Relaxed structures: Na2FeCdAs2

Films of Na2FeCdAs2 with (001) faces were cut to different thicknesses. Each has the bulk's composition, and bare surfaces. The in-plane lattice was held at the bulk's, and all atoms relaxed.

The (001) surface of Na2FeCdAs2 (P-4m2), 7.2 Å film, spin-polarized, relaxed in PBEsol (VASP):
6
Lattice="4.1474 0 0 0 4.1474 0 0 0 18.1002" pbc="T T F"
Na 0 2.074 6.561
As 2.074 0 7.415
Cd 0 0 9.05
Fe 2.074 2.074 9.05
As 0 2.074 10.686
Na 2.074 0 11.539

The (001) surface of Na2FeCdAs2 (P-4m2), 14.4 Å film, spin-polarized, relaxed in PBEsol (VASP):
12
Lattice="4.1474 0 0 0 4.1474 0 0 0 25.3109" pbc="T T F"
Na 0 2.074 6.551
As 2.074 0 7.404
Cd 0 0 9.04
Fe 2.074 2.074 9.044
As 0 2.074 10.656
Na 2.074 0 11.595
Na 0 2.074 13.716
As 2.074 0 14.655
Cd 0 0 16.27
Fe 2.074 2.074 16.267
As 0 2.074 17.907
Na 2.074 0 18.76

The (001) surface of Na2FeCdAs2 (P-4m2), 21.6 Å film, spin-polarized, relaxed in PBEsol (VASP):
18
Lattice="4.1474 0 0 0 4.1474 0 0 0 32.5215" pbc="T T F"
Na 0 2.074 6.539
As 2.074 0 7.393
Cd 0 0 9.029
Fe 2.074 2.074 9.033
As 0 2.074 10.645
Na 2.074 0 11.585
Na 0 2.074 13.706
As 2.074 0 14.644
Cd 0 0 16.261
Fe 2.074 2.074 16.261
As 0 2.074 17.877
Na 2.074 0 18.816
Na 0 2.074 20.937
As 2.074 0 21.877
Cd 0 0 23.492
Fe 2.074 2.074 23.489
As 0 2.074 25.129
Na 2.074 0 25.982
